Computed properties of TiNbAl4 (F-43m)

TiNbAl4 was modelled from ZrNbAl4 (F-43m) by replacing Zr by Ti.

Our DFT code relaxed the cell in r2SCAN, with our DFT code's soft PAW datasets, plane waves to 500 eV, Gaussian smearing of 0.1 eV. A copy was also relaxed with PBEsol (our DFT code).

Computing times, on virtual CPUs of a shared AMD EPYC server
Method | k-points | One run
r2SCAN (our DFT code) | 9×9×9 | 23 s on 1 CPU
PBEsol (our DFT code) | 9×9×9 | 17 s on 1 CPU
OFR2 (VASP) | 9×9×9 | not given
SCAN (GPAW) | 9×9×9 | not given
HSE06 (our DFT code) | 7×7×7 | 52 s on 2 CPUs
One run is the wall time to compute the 6-atom cell from scratch, at fixed geometry with those k-points, plus any analysis of its bands, orbitals and charges, which differs between methods.

The plasma energy is the unscreened one, from the bands' slopes on the Fermi surface, which was sampled on a fine grid of its own, and not on the k-mesh. It is not the plasmon's energy, which is shifted by transitions between bands. Among metals that have been measured, Drude fits to optical data mostly come within 10% of such values for simple and noble metals. They are up to about 40% lower for transition metals and their compounds, and lower still for strongly correlated ones. The resistivity is only the part that phonons cause in a perfect, ordered crystal, by the Boltzmann equation with harmonic phonons and no thermal expansion. In tests, half of 74 compounds measured 1.1 to 2 times r2SCAN's value, or 1.2 to 2.1 times PBEsol's, in part from their defects. A quarter measured more, carbides often several times as much, and a few about a third less than was computed.

The crystal is cubic (F-43m). Its primitive cell in POSCAR format:
TiNbAl4
1.0
0 3.617 3.617
3.617 0 3.617
3.617 3.617 0
Al Ti Nb
4 1 1
Direct
0.3747 0.8759 0.3747
0.3747 0.3747 0.8759
0.3747 0.3747 0.3747
0.8759 0.3747 0.3747
0 0 0
0.75 0.75 0.75

Formation energy (eV/atom): r2SCAN gives −0.382, PBEsol gives −0.308
Volume per atom (Å³): r2SCAN gives 15.77, PBEsol gives 15.63
Resistivity from phonons at 300 K (mean over directions), in μΩ cm: r2SCAN gives 22.7, PBEsol gives 25.5
Drude plasma energy (mean over directions), in eV: r2SCAN gives 3.69, PBEsol gives 3.57

It has no band gap in r2SCAN, and the states at the Fermi level are mainly Ti d and Nb d. It has none in HSE06 either.

At 0 K, r2SCAN finds no imaginary vibration in a supercell of 48 atoms.